TiCoNi2Al4 (Pm)

TiCoNi2Al4 was derived from TiCoNi2Si4 (Pm; itself made from NiSi by substitution) by replacing Si by Al.

Method
PBEsol: plane-wave DFT (VASP), gave the structure
PET-OMat-S: machine-learned potential, relaxed for itself

Computing times, on virtual CPUs of a shared server
Method | k-points | One run
PBEsol (VASP) | 6×12×6 | 2.8 min on 2 CPUs
rSCAN (VASP) | 6×12×6 | 4.9 min on 6 CPUs
PET-OMat-S | n/a | under 1 s on 1 CPU
One run is the wall time to compute the 8-atom cell from scratch, at fixed geometry with those k-points, plus any analysis of its bands, orbitals and charges, which differs between methods.

The density of states is a broadened average over interpolated bands, and can be 20% or more from the value at the Fermi level itself. The properties listed below are for a state with no moment on Co or Ni.

Structure
data_TiCoNi2Al4
_symmetry_space_group_name_H-M 'Pm'
_symmetry_Int_Tables_number 6
_cell_length_a 6.059
_cell_length_b 2.778
_cell_length_c 6.606
_cell_angle_alpha 90
_cell_angle_beta 92.63
_cell_angle_gamma 90
loop_
_atom_site_label
_atom_site_fract_x
_atom_site_fract_y
_atom_site_fract_z
Al1 0.7624 0.5 0.6754
Al2 0.0735 0 0.4492
Al3 0.3723 0.5 0.9021
Al4 0.7547 0 0.0711
Ti1 0.4563 0.5 0.3237
Co1 0.444 0 0.612
Ni1 0.0517 0 0.8183
Ni2 0.0851 0.5 0.1481

Stability
At 0 K, PET-OMat-S finds no imaginary vibration in a supercell of 16 atoms.

Properties
Property | PBEsol | PET-OMat-S
Formation energy (eV/atom) | −0.309 | −0.310
Volume per atom (Å³) | 13.89 | 14.21
Bulk modulus (GPa) | n/a | 107
Density of states at E_F (states/eV per atom) | 0.58 | n/a

It has no band gap in PBEsol, and the states at the Fermi level are mainly Ni d, Ti d and Co d.